Relaxed structures: HfTe2

In HfTe2, one Hf atom in 16 was replaced by Ti or In. All runs used one cell of 48 atoms, in which the atoms and the lattice relaxed.

HfTe2 (Fd-3m), relaxed in r2SCAN:
{"group": "Fd-3m", "origin": 2, "cell": {"a": 11.539}, "sites": [["Hf", "16d", 0, 0, 0.5], ["Te", "32e", 0.0011, 0.0011, 0.2489]]}

HfTe2 (Fd-3m), relaxed in PBEsol:
{"group": "Fd-3m", "origin": 2, "cell": {"a": 11.256}, "sites": [["Hf", "16d", 0, 0, 0.5], ["Te", "32e", 0.0047, 0.0047, 0.2453]]}

Ti substituting for Hf in HfTe2 (Fd-3m), 1 in 16, relaxed in r2SCAN:
{"group": "R-3m", "cell": {"a": 16.287, "c": 19.886}, "sites": [["Hf", "9d", 0, 0.5, 0.5], ["Hf", "18f", 0, 0.2506, 0], ["Hf", "18h", 0.083, 0.166, 0.6653], ["Te", "6c", 0, 0, 0.249], ["Te", "18h", 0.0002, 0.5001, 0.7519], ["Te", "18h", 0.0825, 0.1649, 0.9163], ["Te", "18h", 0.0825, 0.1651, 0.4198], ["Te", "36i", 0.0021, 0.2506, 0.2498], ["Ti", "3b", 0, 0, 0.5]]}

Ti substituting for Hf in HfTe2 (Fd-3m), 1 in 16, relaxed in PBEsol:
{"group": "R-3m", "cell": {"a": 15.896, "c": 19.424}, "sites": [["Hf", "9d", 0, 0.5, 0.5], ["Hf", "18f", 0, 0.2503, 0], ["Hf", "18h", 0.083, 0.166, 0.6656], ["Te", "6c", 0, 0, 0.2454], ["Te", "18h", 0, 0.5, 0.7553], ["Te", "18h", 0.0801, 0.1601, 0.9151], ["Te", "18h", 0.0846, 0.1692, 0.4212], ["Te", "36i", 0.0067, 0.253, 0.2487], ["Ti", "3b", 0, 0, 0.5]]}

In substituting for Hf in HfTe2 (Fd-3m), 1 in 16, relaxed in r2SCAN:
{"group": "R-3m", "cell": {"a": 16.311, "c": 20.14}, "sites": [["Hf", "9e", 0, 0.5, 0], ["Hf", "18g", 0, 0.2508, 0.5], ["Hf", "18h", 0.0827, 0.1654, 0.1686], ["In", "3a", 0, 0, 0], ["Te", "6c", 0, 0, 0.2539], ["Te", "18h", 0.0018, 0.5009, 0.7501], ["Te", "18h", 0.0829, 0.1658, 0.417], ["Te", "18h", 0.0852, 0.1704, 0.9118], ["Te", "36i", 0.0014, 0.2517, 0.7486]]}

In substituting for Hf in HfTe2 (Fd-3m), 1 in 16, relaxed in PBEsol:
{"group": "R-3m", "cell": {"a": 15.833, "c": 19.768}, "sites": [["Hf", "9e", 0, 0.5, 0], ["Hf", "18g", 0, 0.2504, 0.5], ["Hf", "18h", 0.0832, 0.1665, 0.1719], ["In", "3a", 0, 0, 0], ["Te", "6c", 0, 0, 0.2603], ["Te", "18h", 0.0036, 0.5018, 0.7474], ["Te", "18h", 0.0803, 0.1606, 0.4159], ["Te", "18h", 0.087, 0.1739, 0.9104], ["Te", "36i", 0.0077, 0.2563, 0.7463]]}
